Relaxed structures: Y3AlO6

In Y3AlO6, one Al atom in 4 was replaced by Co or Cd. All runs used one cell of 40 atoms, in which the atoms and the lattice relaxed.

Y3AlO6 (Cmc21), relaxed in HSE06:
{"group": "Cmc2_1", "cell": {"a": 8.805, "b": 11.043, "c": 5.341}, "sites": [["Al", "4a", 0, 0.3056, 0.0819], ["O", "4a", 0, 0.2872, 0.7535], ["O", "4a", 0, 0.4542, 0.2092], ["O", "8b", 0.1529, 0.2375, 0.2455], ["O", "8b", 0.1605, 0.0157, 0.7731], ["Y", "4a", 0, 0.1029, 0.4992], ["Y", "8b", 0.193, 0.3939, 0.544]]}

Y3AlO6 (Cmc21), relaxed in PBEsol:
{"group": "Cmc2_1", "cell": {"a": 8.765, "b": 10.985, "c": 5.333}, "sites": [["Al", "4a", 0, 0.3059, 0.0806], ["O", "4a", 0, 0.2859, 0.7511], ["O", "4a", 0, 0.4564, 0.2091], ["O", "8b", 0.1542, 0.2379, 0.2469], ["O", "8b", 0.1603, 0.0156, 0.7731], ["Y", "4a", 0, 0.1031, 0.4988], ["Y", "8b", 0.1926, 0.3942, 0.5447]]}

Y3AlO6 (Cmc21), relaxed in HSE12:
{"group": "Cmc2_1", "cell": {"a": 8.792, "b": 11.026, "c": 5.332}, "sites": [["Al", "4a", 0, 0.3056, 0.0819], ["O", "4a", 0, 0.2872, 0.7538], ["O", "4a", 0, 0.4541, 0.2091], ["O", "8b", 0.1528, 0.2376, 0.2455], ["O", "8b", 0.1605, 0.0157, 0.7731], ["Y", "4a", 0, 0.103, 0.4994], ["Y", "8b", 0.1929, 0.3939, 0.5439]]}

Co substituting for Al in Y3AlO6 (Cmc21), 1 in 4, spin-polarized, relaxed in HSE06:
40
Lattice="8.8136 0 0 -4.4068 -5.5356 -5.3636 4.4068 5.5178 -5.3453" pbc="T T T"
O 4.407 -0.492 -9.497
O 1.419 -0.196 -9.256
O 7.395 -0.196 -9.256
Y 8.814 1.106 -8.052
Y 2.703 -1.195 -7.79
Y 6.111 -1.195 -7.79
Al 4.407 2.137 -7.585
O 4.407 0.509 -6.877
O 8.814 3.114 -6.768
O -1.34 -2.642 -6.716
O 1.34 -2.642 -6.716
O 4.407 -2.354 -6.669
O 3.059 2.896 -6.713
O 5.754 2.896 -6.713
O 1.415 0.161 -6.574
O 7.399 0.161 -6.574
Y 0 -1.146 -5.366
Y 4.407 4.382 -5.358
Y -1.716 -4.347 -5.131
Y 1.716 -4.347 -5.131
Y 2.705 1.168 -5.12
Y 6.109 1.168 -5.12
Co 8.814 3.429 -4.978
Al 4.407 -2.15 -4.917
O 4.407 -0.515 -4.221
O 3.057 -2.908 -4.057
O 5.757 -2.908 -4.057
O 0 -3.188 -3.997
O 4.407 2.332 -3.987
O 7.43 2.604 -3.971
O 10.197 2.604 -3.971
O 1.411 -0.185 -3.903
O 7.402 -0.185 -3.903
Y 8.814 1.144 -2.695
Y 2.695 -1.173 -2.46
Y 6.119 -1.173 -2.46
Al 4.407 2.133 -2.231
O 4.407 0.49 -1.53
O 1.417 0.175 -1.222
O 7.397 0.175 -1.222

Co substituting for Al in Y3AlO6 (Cmc21), 1 in 4, spin-polarized, relaxed in r2SCAN:
40
Lattice="8.8253 0 0 -4.4127 -5.5404 -5.3791 4.4127 5.5166 -5.3546" pbc="T T T"
O 4.413 -0.484 -9.527
O 1.421 -0.204 -9.275
O 7.405 -0.204 -9.275
Y 8.825 1.101 -8.069
Y 2.711 -1.199 -7.806
Y 6.115 -1.199 -7.806
Al 4.413 2.133 -7.606
O 4.413 0.497 -6.908
O 8.825 3.098 -6.781
O -1.343 -2.652 -6.735
O 1.343 -2.652 -6.735
O 4.413 -2.368 -6.682
O 3.062 2.888 -6.73
O 5.763 2.888 -6.73
O 1.417 0.156 -6.587
O 7.408 0.156 -6.587
Y 0 -1.154 -5.376
Y 4.413 4.376 -5.365
Y -1.716 -4.353 -5.143
Y 1.716 -4.353 -5.143
Y 2.709 1.166 -5.129
Y 6.116 1.166 -5.129
Co 8.825 3.436 -4.994
Al 4.413 -2.152 -4.931
O 4.413 -0.509 -4.243
O 3.059 -2.906 -4.068
O 5.766 -2.906 -4.068
O 0 -3.184 -4.008
O 4.413 2.339 -3.995
O 7.437 2.609 -3.975
O 10.214 2.609 -3.975
O 1.413 -0.188 -3.909
O 7.413 -0.188 -3.909
Y 8.825 1.148 -2.7
Y 2.702 -1.172 -2.459
Y 6.123 -1.172 -2.459
Al 4.413 2.131 -2.239
O 4.413 0.481 -1.545
O 1.418 0.176 -1.221
O 7.407 0.176 -1.221

Co substituting for Al in Y3AlO6 (Cmc21), 1 in 4, spin-polarized, relaxed in HSE12:
40
Lattice="8.8005 0 0 -4.4002 -5.5262 -5.3555 4.4002 5.5091 -5.338" pbc="T T T"
O 4.4 -0.49 -9.487
O 1.417 -0.195 -9.242
O 7.383 -0.195 -9.242
Y 8.8 1.106 -8.04
Y 2.699 -1.192 -7.779
Y 6.101 -1.192 -7.779
Al 4.4 2.133 -7.574
O 4.4 0.509 -6.868
O 8.8 3.111 -6.758
O -1.337 -2.638 -6.706
O 1.337 -2.638 -6.706
O 4.4 -2.35 -6.658
O 3.056 2.89 -6.704
O 5.745 2.89 -6.704
O 1.413 0.161 -6.565
O 7.388 0.161 -6.565
Y 0 -1.145 -5.358
Y 4.4 4.374 -5.349
Y -1.712 -4.34 -5.124
Y 1.712 -4.34 -5.124
Y 2.702 1.166 -5.113
Y 6.098 1.166 -5.113
Co 8.8 3.422 -4.97
Al 4.4 -2.146 -4.911
O 4.4 -0.514 -4.216
O 3.054 -2.902 -4.052
O 5.747 -2.902 -4.052
O 0 -3.182 -3.989
O 4.4 2.329 -3.979
O 7.421 2.602 -3.968
O 10.18 2.602 -3.968
O 1.409 -0.184 -3.897
O 7.392 -0.184 -3.897
Y 8.8 1.143 -2.689
Y 2.691 -1.172 -2.458
Y 6.109 -1.172 -2.458
Al 4.4 2.13 -2.228
O 4.4 0.491 -1.529
O 1.415 0.174 -1.219
O 7.385 0.174 -1.219

Cd substituting for Al in Y3AlO6 (Cmc21), 1 in 4, spin-polarized, relaxed in HSE06:
40
Lattice="8.8746 0 0 -4.4373 -5.5268 -5.4124 4.4373 5.5225 -5.4077" pbc="T T T"
O 4.437 -0.236 -9.448
O 1.43 -0.19 -9.345
O 7.445 -0.19 -9.345
Y 8.875 1.111 -8.155
Y 2.684 -1.213 -7.852
Y 6.191 -1.213 -7.852
Al 4.437 2.166 -7.718
O 4.437 0.421 -7.31
O 8.875 3.153 -7.175
O 3.099 2.846 -6.765
O 5.776 2.846 -6.765
O -1.327 -2.629 -6.744
O 1.327 -2.629 -6.744
O 4.437 -2.348 -6.744
O 1.428 0.206 -6.618
O 7.446 0.206 -6.618
Y 0 -1.119 -5.416
Y 4.437 4.377 -5.388
Y -1.736 -4.313 -5.166
Y 1.736 -4.313 -5.166
Y 2.693 1.178 -5.083
Y 6.182 1.178 -5.083
Cd 8.875 3.334 -5.14
Al 4.437 -2.121 -4.998
O 4.437 -0.427 -4.444
O 3.077 -2.877 -4.153
O 5.798 -2.877 -4.153
O 0 -3.063 -4.043
O 4.437 2.333 -3.989
O 1.408 -0.191 -3.924
O 7.466 -0.191 -3.924
O 7.376 2.544 -3.845
O 10.373 2.544 -3.845
Y 8.875 1.141 -2.668
Y 2.669 -1.21 -2.487
Y 6.206 -1.21 -2.487
Al 4.437 2.126 -2.224
O 4.437 0.474 -1.516
O 1.429 0.145 -1.203
O 7.446 0.145 -1.203

Cd substituting for Al in Y3AlO6 (Cmc21), 1 in 4, spin-polarized, relaxed in PBEsol:
40
Lattice="8.8031 0 0 -4.4015 -5.5184 -5.4047 4.4015 5.4813 -5.3665" pbc="T T T"
O 4.402 -0.293 -9.411
O 1.419 -0.23 -9.318
O 7.384 -0.23 -9.318
Y 8.803 1.076 -8.142
Y 2.705 -1.197 -7.819
Y 6.098 -1.197 -7.819
Al 4.402 2.103 -7.616
O 8.803 3.073 -7.131
O 4.402 0.483 -6.859
O -1.33 -2.634 -6.731
O 1.33 -2.634 -6.731
O 4.402 -2.359 -6.73
O 3.044 2.86 -6.724
O 5.759 2.86 -6.724
O 1.411 0.165 -6.615
O 7.392 0.165 -6.615
Y 0 -1.148 -5.414
Y 4.402 4.338 -5.383
Y -1.692 -4.346 -5.164
Y 1.692 -4.346 -5.164
Y 2.719 1.142 -5.125
Y 6.084 1.142 -5.125
Cd 8.803 3.394 -5.116
Al 4.402 -2.147 -4.971
O 4.402 -0.494 -4.267
O 3.028 -2.907 -4.139
O 5.775 -2.907 -4.139
O 0 -3.117 -4.009
O 4.402 2.323 -4.008
O 1.396 -0.188 -3.94
O 7.407 -0.188 -3.94
O 7.303 2.532 -3.832
O 10.303 2.532 -3.832
Y 8.803 1.14 -2.686
Y 2.683 -1.191 -2.501
Y 6.12 -1.191 -2.501
Al 4.402 2.118 -2.241
O 4.402 0.456 -1.53
O 1.42 0.156 -1.224
O 7.384 0.156 -1.224

Cd substituting for Al in Y3AlO6 (Cmc21), 1 in 4, spin-polarized, relaxed in r2SCAN:
40
Lattice="8.8671 0 0 -4.4336 -5.53 -5.4329 4.4336 5.5138 -5.4159" pbc="T T T"
O 4.434 -0.325 -9.459
O 1.435 -0.208 -9.382
O 7.432 -0.208 -9.382
Y 8.867 1.098 -8.199
Y 2.706 -1.195 -7.862
Y 6.161 -1.195 -7.862
Al 4.434 2.128 -7.667
O 8.867 3.123 -7.205
O 4.434 0.493 -6.968
O -1.329 -2.633 -6.775
O 1.329 -2.633 -6.775
O 4.434 -2.347 -6.758
O 3.078 2.879 -6.783
O 5.789 2.879 -6.783
O 1.416 0.195 -6.654
O 7.451 0.195 -6.654
Y 0 -1.125 -5.451
Y 4.434 4.37 -5.418
Y -1.733 -4.337 -5.204
Y 1.733 -4.337 -5.204
Y 2.736 1.157 -5.152
Y 6.132 1.157 -5.152
Cd 8.867 3.358 -5.18
Al 4.434 -2.137 -5.005
O 4.434 -0.483 -4.329
O 3.063 -2.895 -4.18
O 5.804 -2.895 -4.18
O 0 -3.183 -4.014
O 1.407 -0.185 -3.964
O 7.46 -0.185 -3.964
O 4.434 2.329 -4.01
O 7.369 2.562 -3.876
O 10.366 2.562 -3.876
Y 8.867 1.147 -2.7
Y 2.69 -1.189 -2.519
Y 6.178 -1.189 -2.519
Al 4.434 2.129 -2.246
O 4.434 0.474 -1.53
O 1.425 0.163 -1.233
O 7.443 0.163 -1.233

Cd substituting for Al in Y3AlO6 (Cmc21), 1 in 4, spin-polarized, relaxed in HSE12:
40
Lattice="8.8609 0 0 -4.4304 -5.5167 -5.4021 4.4304 5.516 -5.401" pbc="T T T"
O 4.43 -0.232 -9.438
O 1.428 -0.186 -9.331
O 7.433 -0.186 -9.331
Y 8.861 1.114 -8.142
Y 2.678 -1.209 -7.839
Y 6.183 -1.209 -7.839
Al 4.43 2.162 -7.707
O 4.43 0.423 -7.304
O 8.861 3.152 -7.164
O 3.095 2.842 -6.755
O 5.765 2.842 -6.755
O -1.324 -2.623 -6.732
O 1.324 -2.623 -6.732
O 4.43 -2.341 -6.731
O 1.425 0.208 -6.608
O 7.435 0.208 -6.608
Y 0 -1.116 -5.405
Y 4.43 4.37 -5.381
Y -1.734 -4.302 -5.158
Y 1.734 -4.302 -5.158
Y 2.691 1.178 -5.077
Y 6.17 1.178 -5.077
Cd 8.861 3.323 -5.134
Al 4.43 -2.116 -4.989
O 4.43 -0.427 -4.435
O 3.074 -2.87 -4.145
O 5.787 -2.87 -4.145
O 0 -3.058 -4.035
O 4.43 2.331 -3.98
O 1.407 -0.188 -3.918
O 7.454 -0.188 -3.918
O 7.366 2.543 -3.84
O 10.356 2.543 -3.84
Y 8.861 1.142 -2.662
Y 2.665 -1.208 -2.484
Y 6.196 -1.208 -2.484
Al 4.43 2.123 -2.22
O 4.43 0.476 -1.511
O 1.426 0.145 -1.201
O 7.435 0.145 -1.201
